Relaxed structures: In2AlP3

In In2AlP3, every Al atom was replaced by B or Ga. Each began in the structure of In2AlP3, and the atoms and the lattice relaxed within its symmetry.

In2GaP3 (I-4m2), relaxed in PBE (GPAW):
{"group": "I-4m2", "cell": {"a": 4.105, "c": 17.482}, "sites": [["Ga", "2a", 0, 0, 0], ["In", "4e", 0, 0, 0.3371], ["P", "2c", 0, 0.5, 0.25], ["P", "4f", 0, 0.5, 0.5754]]}

In2GaP3 (I-4m2), held on the lattice of In2AlP3, relaxed in PBE (GPAW):
{"group": "I-4m2", "cell": {"a": 4.097, "c": 17.394}, "sites": [["Ga", "2a", 0, 0, 0], ["In", "4e", 0, 0, 0.3371], ["P", "2c", 0, 0.5, 0.25], ["P", "4f", 0, 0.5, 0.5753]]}

In2GaP3 (I-4m2), held on the lattice of In2AlP3, relaxed in r2SCAN (GPAW):
{"group": "I-4m2", "cell": {"a": 4.067, "c": 17.276}, "sites": [["Ga", "2a", 0, 0, 0], ["In", "4e", 0, 0, 0.3373], ["P", "2c", 0, 0.5, 0.25], ["P", "4f", 0, 0.5, 0.5749]]}
